V2W3 (C2/m)

The starting structure is that of W (Im-3m), with 2/5 of the W replaced by V in one ordered arrangement.

Structure relaxed by PBEsol in the program GPAW. Relaxed separately: the machine-learned potential PET-OMat-S.

Computing times, on virtual CPUs of a shared server
Method | k-points | One run
PBEsol (GPAW) | 9×9×14 | 3.7 min on 8 CPUs
PET-OMat-S | n/a | under 1 s on 1 CPU
One run is the wall time to compute the 5-atom cell from scratch, at fixed geometry with those k-points, plus any analysis of its bands, orbitals and charges, which differs between methods.

The density of states is a broadened average over interpolated bands, and can be 20% or more from the value at the Fermi level itself.

Property | PBEsol | PET-OMat-S
Formation energy (eV/atom) | −0.066 | −0.064
Volume per atom (Å³) | 14.65 | 15.10
Bulk modulus (GPa) | n/a | 246
Density of states at E_F (states/eV per atom) | 0.64 | n/a

It has no band gap in PBEsol, and the states at the Fermi level are mainly V d and W d.

At 0 K, PET-OMat-S finds no imaginary vibration in a supercell of 80 atoms.

The crystal is monoclinic (C2/m). Its primitive cell in extended XYZ format, in Å:
5
Lattice="6.3001 -2.1758 -0.0103 6.3001 2.1758 -0.0103 -0.3749 0 2.6729" pbc="T T T"
V 9.804 0 1.852
V 2.421 0 0.8
W 4.958 0 0.244
W 7.268 0 2.408
W -0.187 0 1.336